Monoclinic Cu8Al from first principles

Cu8Al was built from Au8Al (C2/m) by replacing Au by Cu.

Method
PBEsol: plane-wave DFT (GPAW), gave the structure
PET-OMat-S: machine-learned potential, relaxed for itself
r2SCAN: meta-GGA DFT (VASP), at the PBEsol geometry

Computing times, on virtual CPUs of a shared Intel Xeon server
Method | k-points | One run
PBEsol (GPAW) | 5×5×8 | 2 min on 2 CPUs
r2SCAN (VASP) | 5×5×8 | not given
PET-OMat-S | n/a | under 1 s on 1 CPU
One run is the wall time to compute the 9-atom cell from scratch, at fixed geometry with those k-points, plus any analysis of its bands, orbitals and charges, which differs between methods.

The relaxed crystal lies within 0.1 Å of the higher symmetry I4/mmm. In a test of crystals so near a higher symmetry, about one in twenty had stopped over 1 meV per atom short of its minimum. In a related crystal, the density of states at E_F still moved on a denser k-mesh. Optical values are for the mean permittivity over polarisations, from direct transitions, broadened by 0.1 eV or more, and lack excitons, local fields and phonons. They have a k-mesh of their own (8×8×12), which can leave them a few per cent off. Free electrons have Gaussian fillings of 0.2 eV here, and an assumed damping of 0.1 eV. In tests on known metals, the reflectance of orange or red light was typically 5 points off, but up to 30 in coloured ones such as copper and gold. A good reflector's index mostly follows from the damping, and can be several times off. In tests on known crystals, the index and extinction at 193 nm were typically 0.1 off, and at times 0.6. The density of states is a broadened average over interpolated bands, and can be 20% or more from the value at the Fermi level itself.

Structure
The crystal is monoclinic (C2/m). Its primitive cell in POSCAR format:
Cu8Al
1.0
4.2118 -3.8136 -0.0423
4.2118 3.8136 -0.0423
-1.527 0 3.3066
Al Cu
1 8
Direct
0 0 0
0.6655 0.3345 0
0.3345 0.6655 0
0.3346 0.3346 0.3344
0.6654 0.6654 0.6656
0 0.3356 0.6677
0 0.6644 0.3323
0.6644 0 0.3323
0.3356 0 0.6677

Stability
At 0 K, PET-OMat-S finds no imaginary vibration in a supercell of 72 atoms.

Properties
Formation energy (eV/atom): PBEsol gives −0.089, PET-OMat-S gives −0.085
Volume per atom (Å³): PBEsol gives 11.75, PET-OMat-S gives 12.06
Reflectance at 589 nm (%): PBEsol gives 74.3, r2SCAN gives 76.7
Refractive index at 589 nm: PBEsol gives 0.91, r2SCAN gives 0.83
Extinction coefficient at 193 nm: PBEsol gives 1.78, r2SCAN gives 1.75
Bulk modulus (GPa): PET-OMat-S gives 137
Density of states at E_F (states/eV per atom): PBEsol gives 0.30, r2SCAN gives 0.28

It has no band gap in PBEsol, and the states at the Fermi level are mainly Cu d and Cu p. The force field EAM disagrees on the bulk modulus, giving 98 GPa.